Relaxed structures: In3TeSeS

Sheets with different numbers of layers were taken from layered In3TeSeS, stacked as in the bulk. Each sheet stands free in vacuum, and its atoms and in-plane lattice relaxed.

In3TeSeS (Cm), relaxed in PBE+D3(BJ):
{"group": "Cm", "cell": {"a": 20.454, "b": 4.08, "c": 9.865, "beta": 116.52}, "sites": [["In", "2a", 0.0802, 0, 0.8329], ["In", "2a", 0.1698, 0.5, 0.3302], ["In", "2a", 0.2437, 0.5, 0.1507], ["In", "2a", 0.3334, 0, 0.6532], ["In", "2a", 0.4064, 0, 0.4706], ["In", "2a", 0.4957, 0.5, 0.9895], ["S", "2a", 0.2201, 0, 0.9768], ["S", "2a", 0.3824, 0.5, 0.2937], ["Se", "2a", 0.2458, 0.5, 0.6311], ["Se", "2a", 0.4056, 0, 0.9533], ["Te", "2a", 0.0622, 0.5, 0.6207], ["Te", "2a", 0.0701, 0, 0.3089]]}

A sheet of In3TeSeS (Cm), 1 layer, relaxed in PBE+D3(BJ):
12
Lattice="4.0842 0 0 -2.0421 10.5241 0 0 0 18.7394" pbc="T T F"
Te 2.042 3.73 6.415
S 0 0.117 6.806
S 0 7.299 6.878
In 2.042 1.274 7.87
In 0 4.973 7.943
In 2.042 8.392 7.992
In 2.042 1.339 10.666
In 0 4.849 10.735
In 2.042 8.427 10.785
Se 0 0.267 11.998
Se 2.042 3.651 11.958
Te 0 7.209 12.308

A sheet of In3TeSeS (Cm), 2 layers, relaxed in PBE+D3(BJ):
24
Lattice="4.0841 0 0 -2.042 10.5455 0 0 0 27.2764" pbc="T T F"
Te 2.042 3.74 6.41
S 0 0.148 6.818
S 0 7.314 6.89
In 2.042 1.3 7.895
In 0 4.977 7.941
In 2.042 8.433 7.976
In 2.042 1.377 10.699
In 0 4.83 10.732
In 2.042 8.49 10.76
Se 0 0.29 12.018
Se 2.042 3.68 12.005
Te 0 7.222 12.238
Te 2.042 8.681 15.04
S 0 5.024 15.306
S 2.042 1.672 15.372
In 2.042 6.173 16.391
In 0 2.769 16.48
In 0 9.939 16.537
In 2.042 6.243 19.186
In 0 2.805 19.283
In 0 9.788 19.316
Se 0 5.165 20.509
Se 2.042 8.55 20.498
Te 2.042 1.625 20.846

A sheet of In3TeSeS (Cm), 3 layers, relaxed in PBE+D3(BJ):
36
Lattice="4.0847 0 0 -2.0424 10.5544 0 0 0 35.8134" pbc="T T F"
Te 2.042 3.74 6.424
S 0 0.146 6.831
S 0 7.316 6.903
In 2.042 1.299 7.908
In 0 4.979 7.955
In 2.042 8.438 7.986
In 2.042 1.377 10.712
In 0 4.832 10.746
In 2.042 8.496 10.77
Se 0 0.288 12.029
Se 2.042 3.68 12.019
Te 0 7.227 12.247
Te 2.042 8.692 15.037
S 0 5.057 15.319
S 2.042 1.672 15.382
In 2.042 6.199 16.417
In 0 2.792 16.464
In 0 9.94 16.539
In 2.042 6.282 19.219
In 0 2.849 19.257
In 0 9.763 19.317
Se 0 5.191 20.529
Se 2.042 8.576 20.55
Te 2.042 1.623 20.775
Te 0 3.072 23.568
S 0 9.966 23.829
S 2.042 6.609 23.897
In 0 0.561 24.915
In 0 7.709 25.002
In 2.042 4.331 25.064
In 0 0.631 27.71
In 2.042 4.18 27.842
In 0 7.745 27.805
Se 0 2.939 29.022
Se 0 10.107 29.032
Te 2.042 6.566 29.368
